Relaxed structures: HfO2

Films of HfO2 with (010) faces were cut to different thicknesses. Each has the bulk's composition, and bare surfaces. The in-plane lattice was held at the bulk's, and all atoms relaxed.

HfO2 (Pbca), relaxed in HSE06:
{"group": "Pbca", "cell": {"a": 5.064, "b": 10.025, "c": 5.226}, "sites": [["Hf", "8c", 0.2453, 0.6156, 0.535], ["O", "8c", 0.0018, 0.5222, 0.2388], ["O", "8c", 0.1249, 0.2107, 0.8727]]}

The (010) surface of HfO2 (Pbca), 5.0 Å film, relaxed in HSE06:
12
Lattice="5.2258 0 0 0 5.0642 0 0 0 17.1851" pbc="T T F"
O 1.761 0.412 6.513
O 0.852 2.944 6.513
Hf 0.38 1.325 7.521
Hf 2.232 3.857 7.521
O 3.982 0.094 8.193
O 3.857 2.626 8.193
O 1.369 2.438 8.992
O 1.244 4.97 8.992
Hf 2.993 1.207 9.664
Hf 4.845 3.739 9.664
O 4.374 2.12 10.673
O 3.465 4.653 10.673

The (010) surface of HfO2 (Pbca), 5.0 Å film, relaxed in PBEsol:
12
Lattice="5.218 0 0 0 5.0456 0 0 0 17.1851" pbc="T T F"
O 1.767 0.419 6.521
O 0.842 2.942 6.521
Hf 0.384 1.319 7.537
Hf 2.225 3.841 7.537
O 3.978 0.087 8.18
O 3.849 2.61 8.18
O 1.369 2.435 9.005
O 1.24 4.958 9.005
Hf 2.993 1.204 9.648
Hf 4.834 3.727 9.648
O 4.376 2.103 10.664
O 3.451 4.626 10.664

The (010) surface of HfO2 (Pbca), 5.0 Å film, relaxed in r2SCAN:
12
Lattice="5.2297 0 0 0 5.0633 0 0 0 17.1851" pbc="T T F"
O 1.767 0.419 6.515
O 0.848 2.95 6.515
Hf 0.382 1.326 7.525
Hf 2.233 3.858 7.525
O 3.986 0.093 8.187
O 3.859 2.625 8.187
O 1.371 2.438 8.998
O 1.244 4.97 8.998
Hf 2.997 1.206 9.66
Hf 4.848 3.737 9.66
O 4.382 2.113 10.67
O 3.463 4.644 10.67

The (010) surface of HfO2 (Pbca), 10.0 Å film, relaxed in HSE06:
24
Lattice="5.2258 0 0 0 5.0642 0 0 0 22.1757" pbc="T T F"
O 1.793 0.468 6.487
O 0.82 3.001 6.487
Hf 0.347 1.362 7.478
Hf 2.265 3.894 7.478
O 4.022 0.058 8.299
O 3.816 2.59 8.299
O 1.325 2.511 8.902
O 1.288 5.043 8.902
Hf 2.853 1.274 9.736
Hf 4.985 3.806 9.736
O 4.568 1.923 10.68
O 3.271 4.455 10.68
O 1.955 1.923 11.496
O 0.658 4.455 11.496
Hf 0.24 1.274 12.439
Hf 2.372 3.806 12.439
O 3.938 2.511 13.274
O 3.901 5.043 13.274
O 1.409 0.058 13.876
O 1.203 2.59 13.876
Hf 2.96 1.362 14.698
Hf 4.878 3.894 14.698
O 4.406 0.468 15.688
O 3.433 3.001 15.688

The (010) surface of HfO2 (Pbca), 10.0 Å film, relaxed in PBEsol:
24
Lattice="5.218 0 0 0 5.0456 0 0 0 22.1757" pbc="T T F"
O 1.798 0.477 6.506
O 0.811 3 6.506
Hf 0.35 1.356 7.502
Hf 2.259 3.879 7.502
O 4.017 0.052 8.301
O 3.81 2.575 8.301
O 1.325 2.507 8.924
O 1.284 5.029 8.924
Hf 2.856 1.273 9.738
Hf 4.971 3.795 9.738
O 4.571 1.904 10.676
O 3.256 4.427 10.676
O 1.962 1.904 11.5
O 0.647 4.427 11.5
Hf 0.247 1.273 12.438
Hf 2.362 3.795 12.438
O 3.934 2.507 13.251
O 3.893 5.029 13.251
O 1.408 0.052 13.875
O 1.201 2.575 13.875
Hf 2.959 1.356 14.673
Hf 4.868 3.879 14.673
O 4.407 0.477 15.669
O 3.42 3 15.669

The (010) surface of HfO2 (Pbca), 10.0 Å film, relaxed in r2SCAN:
24
Lattice="5.2297 0 0 0 5.0633 0 0 0 22.1757" pbc="T T F"
O 1.801 0.478 6.493
O 0.814 3.009 6.493
Hf 0.348 1.364 7.484
Hf 2.267 3.895 7.484
O 4.027 0.055 8.297
O 3.817 2.587 8.297
O 1.326 2.512 8.91
O 1.289 5.044 8.91
Hf 2.857 1.274 9.736
Hf 4.988 3.806 9.736
O 4.576 1.912 10.678
O 3.268 4.444 10.678
O 1.961 1.912 11.498
O 0.654 4.444 11.498
Hf 0.242 1.274 12.439
Hf 2.373 3.806 12.439
O 3.94 2.512 13.265
O 3.904 5.044 13.265
O 1.412 0.055 13.878
O 1.202 2.587 13.878
Hf 2.963 1.364 14.692
Hf 4.882 3.895 14.692
O 4.416 0.478 15.682
O 3.429 3.009 15.682

The (010) surface of HfO2 (Pbca), 15.0 Å film, relaxed in HSE06:
36
Lattice="5.2258 0 0 0 5.0642 0 0 0 27.1663" pbc="T T F"
O 1.794 0.447 6.476
O 0.819 2.979 6.476
Hf 0.345 1.34 7.466
Hf 2.267 3.872 7.466
O 4.026 0.035 8.292
O 3.812 2.567 8.292
O 1.319 2.489 8.89
O 1.294 5.021 8.89
Hf 2.844 1.254 9.728
Hf 4.995 3.786 9.728
O 4.557 1.912 10.681
O 3.281 4.444 10.681
O 1.96 1.889 11.483
O 0.653 4.421 11.483
Hf 0.196 1.24 12.426
Hf 2.417 3.772 12.426
O 3.859 0.005 13.357
O 3.979 2.538 13.357
O 1.246 2.527 13.809
O 1.367 5.059 13.809
Hf 2.809 1.292 14.74
Hf 5.03 3.824 14.74
O 4.573 0.643 15.684
O 3.266 3.175 15.684
O 1.944 0.621 16.485
O 0.669 3.153 16.485
Hf 0.231 1.278 17.438
Hf 2.382 3.81 17.438
O 3.932 0.043 18.276
O 3.906 2.575 18.276
O 1.414 2.497 18.874
O 1.199 5.029 18.874
Hf 2.958 1.193 19.701
Hf 4.88 3.725 19.701
O 4.407 2.085 20.69
O 3.432 4.618 20.69

The (010) surface of HfO2 (Pbca), 15.0 Å film, relaxed in PBEsol:
36
Lattice="5.218 0 0 0 5.0456 0 0 0 27.1663" pbc="T T F"
O 1.799 0.458 6.506
O 0.81 2.981 6.506
Hf 0.348 1.336 7.501
Hf 2.261 3.859 7.501
O 4.021 0.032 8.305
O 3.806 2.555 8.305
O 1.32 2.487 8.923
O 1.289 5.01 8.923
Hf 2.846 1.255 9.741
Hf 4.981 3.778 9.741
O 4.562 1.894 10.686
O 3.265 4.417 10.686
O 1.968 1.87 11.5
O 0.641 4.393 11.5
Hf 0.2 1.239 12.435
Hf 2.409 3.762 12.435
O 3.852 0.01 13.347
O 3.975 2.533 13.347
O 1.243 2.513 13.819
O 1.366 5.036 13.819
Hf 2.809 1.284 14.731
Hf 5.018 3.807 14.731
O 4.577 0.652 15.666
O 3.25 3.175 15.666
O 1.953 0.629 16.48
O 0.656 3.151 16.48
Hf 0.237 1.268 17.425
Hf 2.372 3.79 17.425
O 3.929 0.035 18.243
O 3.898 2.558 18.243
O 1.412 2.491 18.861
O 1.197 5.013 18.861
Hf 2.957 1.186 19.665
Hf 4.87 3.709 19.665
O 4.408 2.064 20.66
O 3.419 4.587 20.66

The (010) surface of HfO2 (Pbca), 15.0 Å film, relaxed in r2SCAN:
36
Lattice="5.2297 0 0 0 5.0633 0 0 0 27.1663" pbc="T T F"
O 1.802 0.457 6.486
O 0.813 2.988 6.486
Hf 0.346 1.342 7.475
Hf 2.269 3.873 7.475
O 4.031 0.032 8.293
O 3.813 2.564 8.293
O 1.32 2.49 8.902
O 1.295 5.022 8.902
Hf 2.848 1.255 9.731
Hf 4.997 3.786 9.731
O 4.567 1.9 10.681
O 3.278 4.432 10.681
O 1.968 1.878 11.489
O 0.647 4.409 11.489
Hf 0.197 1.241 12.429
Hf 2.418 3.772 12.429
O 3.861 0.009 13.35
O 3.984 2.54 13.35
O 1.246 2.523 13.816
O 1.369 5.055 13.816
Hf 2.812 1.291 14.737
Hf 5.033 3.823 14.737
O 4.582 0.654 15.677
O 3.262 3.185 15.677
O 1.952 0.632 16.485
O 0.663 3.163 16.485
Hf 0.233 1.277 17.435
Hf 2.382 3.809 17.435
O 3.935 0.041 18.264
O 3.91 2.573 18.264
O 1.417 2.499 18.873
O 1.198 5.031 18.873
Hf 2.96 1.19 19.691
Hf 4.884 3.721 19.691
O 4.417 2.075 20.681
O 3.428 4.607 20.681
